Relaxed structures: PbCd3TeSSe2

In PbCd3TeSSe2, a fraction x of the Cd atoms was replaced by Mg. Every composition used one cell of 8 atoms with 3 of these sites, and the atoms and the lattice relaxed.

PbMgCd2TeSSe2 (P1), relaxed in PBEsol:
8
Lattice="4.4611 -4.1893 -0.3034 4.4427 4.1702 0.3027 -0.0011 0.3492 6.2809" pbc="T T T"
Cd 4.446 -0.033 0.109
Te 4.469 2.301 1.657
S 4.417 -1.986 1.754
Cd 2.184 2.157 3.274
Mg 6.758 2.166 3.305
Se 2.418 -0.062 4.702
Se 6.463 0.005 4.677
Pb 4.456 -3.227 5.643

PbMg2CdTeSSe2 (P1), relaxed in PBEsol:
8
Lattice="4.4183 -4.1502 -0.3104 4.4448 4.1777 0.3146 0.004 0.3628 6.2662" pbc="T T T"
Mg 4.424 -0.077 0.072
Te 4.466 2.271 1.647
S 4.387 -1.887 1.731
Mg 2.295 -1.953 2.997
Cd 2.191 2.195 3.276
Se 2.437 -0.026 4.71
Se 6.411 0.065 4.685
Pb 4.413 -3.204 5.649
